Relaxed structures: PbTiO2S

One point defect at a time was put into PbTiO2S: S vacancy; Pb vacancy; Ti-on-Pb antisite. The perfect cell has 30 atoms. Its lattice was held, and the atoms relaxed.

PbTiO2S (P4mm), relaxed in PBE (VASP):
{"group": "P4mm", "cell": {"a": 3.836, "c": 5.83}, "sites": [["O", "2c", 0, 0.5, 0.4852], ["Pb", "1a", 0, 0, 0.1905], ["S", "1b", 0.5, 0.5, 0.9593], ["Ti", "1b", 0.5, 0.5, 0.57]]}

A neutral S vacancy in PbTiO2S (P4mm), 30-atom cell, spin-polarized, relaxed in PBE (VASP):
29
Lattice="-3.8359 -3.8359 -5.8297 3.8359 3.8359 -5.8297 7.6717 -3.8359 0" pbc="T T T"
Pb 7.644 -3.852 -10.529
O 3.859 -1.955 -8.882
O 7.652 -1.942 -8.852
O 1.924 -0.028 -8.869
O 5.768 -3.844 -8.752
O 0.014 -1.93 -8.759
Ti 1.918 1.918 -8.538
Ti 1.908 -1.915 -8.362
Ti -1.918 -1.918 -8.292
Ti 5.743 -1.914 -8.316
S 1.924 -5.769 -6.085
S 1.912 -1.903 -6.085
S -1.918 -1.918 -5.973
S 5.718 -1.888 -6.022
S 5.79 1.888 -6.022
Pb 0.017 -3.849 -4.758
Pb 3.818 -3.823 -4.758
Pb 0.028 0.016 -4.699
Pb 3.813 0.019 -4.696
Pb 7.694 -0.019 -4.696
O 3.813 -1.881 -3.052
O 5.754 0 -3.126
O 5.748 -3.808 -3.039
O 0.02 -1.894 -3.023
O 1.918 -3.836 -2.946
O 7.658 -1.906 -2.929
O 1.904 0.008 -2.923
Ti 1.929 -1.922 -2.487
Ti 5.764 -1.921 -2.533

A neutral Pb vacancy in PbTiO2S (P4mm), 30-atom cell, relaxed in PBE (VASP):
{"group": "C2", "cell": {"a": 10.849, "b": 11.659, "c": 8.577, "beta": 108.43}, "sites": [["O", "2b", 0, 0.2624, 0.5], ["O", "2b", 0, 0.7644, 0.5], ["O", "4c", 0.0824, 0.2658, 0.8331], ["O", "4c", 0.0849, 0.7416, 0.8297], ["O", "4c", 0.1662, 0.2644, 0.1653], ["O", "4c", 0.1721, 0.7425, 0.1734], ["O", "4c", 0.2498, 0.7656, 0.5022], ["Pb", "2a", 0, 0.402, 0], ["Pb", "4c", 0.1633, 0.9075, 0.6689], ["Pb", "4c", 0.1732, 0.4041, 0.6737], ["S", "4c", 0.083, 0.5165, 0.3368], ["S", "4c", 0.0851, 0.0239, 0.3347], ["S", "4c", 0.2459, 0.0173, 0.0004], ["Ti", "4c", 0.0796, 0.7152, 0.326], ["Ti", "4c", 0.0853, 0.2201, 0.3344], ["Ti", "4c", 0.2437, 0.7135, 0.0006]]}

A neutral Ti-on-Pb antisite in PbTiO2S (P4mm), 30-atom cell, spin-polarized, relaxed in PBE (VASP):
30
Lattice="-3.8359 -3.8359 -5.8297 3.8359 3.8359 -5.8297 7.6717 -3.8359 0" pbc="T T T"
Ti 0 0 -9.63
O 5.849 -3.829 -8.946
O 7.677 -2.03 -8.914
O -0.005 -1.805 -8.914
O 1.823 -0.006 -8.946
O 3.836 -1.918 -8.821
Ti 1.973 -2.007 -8.36
Ti 5.699 -1.829 -8.36
Ti 5.631 -5.832 -8.341
Ti 2.041 1.996 -8.341
S 1.924 -1.915 -6.073
S 5.748 -1.92 -6.073
S 1.987 -5.827 -6.036
S 5.679 -5.822 -6.048
S 1.992 1.986 -6.048
S 5.685 1.991 -6.036
Pb -0.049 -3.84 -4.886
Pb 7.72 0.004 -4.886
Pb 3.837 -3.884 -4.808
Pb 0 0 -4.849
Pb 3.834 0.048 -4.808
O 1.964 -3.855 -2.975
O 5.743 -3.853 -3.004
O 0.016 -1.96 -3.015
O 3.836 -1.918 -2.973
O 7.656 -1.876 -3.015
O 1.929 0.017 -3.004
O 5.708 0.019 -2.975
Ti 1.957 -1.911 -2.492
Ti 5.715 -1.925 -2.492
